Relaxed structures: Hg5SeTe4

Biaxial strain was applied to Hg5SeTe4 in the (001) plane. Positive strain is tensile. Indices refer to the conventional cell of the ordered crystal (Cm). On the cubic axes of the simpler crystal in which Se and Te aren't told apart, (001) is of the type {311}. The atoms and the rest of the lattice relaxed, so that the only stress is the imposed one.

Hg5SeTe4 (Cm), -0.5% biaxial strain in the (001) plane, relaxed in PBEsol (VASP):
{"group": "Cm", "cell": {"a": 15.038, "b": 4.543, "c": 11.165, "beta": 119.23}, "sites": [["Hg", "2a", 0.11, 0.5, 0.4017], ["Hg", "2a", 0.1965, 0, 0.8035], ["Hg", "2a", 0.3033, 0.5, 0.2125], ["Hg", "2a", 0.3934, 0, 0.5873], ["Hg", "2a", 0.4963, 0.5, 0.9962], ["Se", "2a", 0.3022, 0.5, 0.4513], ["Te", "2a", 0.0033, 0, 0.2524], ["Te", "2a", 0.0977, 0.5, 0.646], ["Te", "2a", 0.2014, 0, 0.0575], ["Te", "2a", 0.3958, 0, 0.8416]]}

Hg5SeTe4 (Cm), +0.5% biaxial strain in the (001) plane, relaxed in PBEsol (VASP):
{"group": "Cm", "cell": {"a": 15.189, "b": 4.589, "c": 11.14, "beta": 120.25}, "sites": [["Hg", "2a", 0.0033, 0, 0.004], ["Hg", "2a", 0.1063, 0.5, 0.4124], ["Hg", "2a", 0.1963, 0, 0.7878], ["Hg", "2a", 0.3036, 0.5, 0.1973], ["Hg", "2a", 0.3893, 0, 0.5988], ["Se", "2a", 0.1978, 0, 0.5482], ["Te", "2a", 0.1048, 0.5, 0.158], ["Te", "2a", 0.2988, 0.5, 0.9421], ["Te", "2a", 0.4028, 0, 0.3543], ["Te", "2a", 0.4969, 0.5, 0.747]]}

Hg5SeTe4 (Cm), +1% biaxial strain in the (001) plane, relaxed in PBEsol (VASP):
{"group": "Cm", "cell": {"a": 15.265, "b": 4.612, "c": 11.129, "beta": 120.78}, "sites": [["Hg", "2a", 0.111, 0.5, 0.4009], ["Hg", "2a", 0.1964, 0, 0.8023], ["Hg", "2a", 0.3038, 0.5, 0.2121], ["Hg", "2a", 0.394, 0, 0.5877], ["Hg", "2a", 0.4969, 0.5, 0.9959], ["Se", "2a", 0.3021, 0.5, 0.4521], ["Te", "2a", 0.003, 0, 0.2533], ["Te", "2a", 0.0969, 0.5, 0.6455], ["Te", "2a", 0.2011, 0, 0.058], ["Te", "2a", 0.3949, 0, 0.8422]]}

Hg5SeTe4 (Cm), +1% biaxial strain in the (001) plane, other dimensions held, relaxed in PBEsol (VASP):
{"group": "Cm", "cell": {"a": 15.265, "b": 4.612, "c": 11.18, "beta": 119.98}, "sites": [["Hg", "2a", 0.003, 0, 0.0038], ["Hg", "2a", 0.1062, 0.5, 0.4124], ["Hg", "2a", 0.1966, 0, 0.7882], ["Hg", "2a", 0.3035, 0.5, 0.1978], ["Hg", "2a", 0.3895, 0, 0.5991], ["Se", "2a", 0.1981, 0, 0.5483], ["Te", "2a", 0.1045, 0.5, 0.1574], ["Te", "2a", 0.2988, 0.5, 0.9423], ["Te", "2a", 0.4028, 0, 0.354], ["Te", "2a", 0.497, 0.5, 0.7468]]}
